Relaxed structures: ZnCl2

In ZnCl2, every Zn atom was replaced by Mg, Ca or Cd. Each began in the structure of ZnCl2, and the atoms and the lattice relaxed within its symmetry.

CaCl2 (R-3m), relaxed in PBE+D3(BJ) (VASP):
{"group": "R-3m", "cell": {"a": 4.114, "c": 16.682}, "sites": [["Ca", "3a", 0, 0, 0], ["Cl", "6c", 0, 0, 0.2506]]}
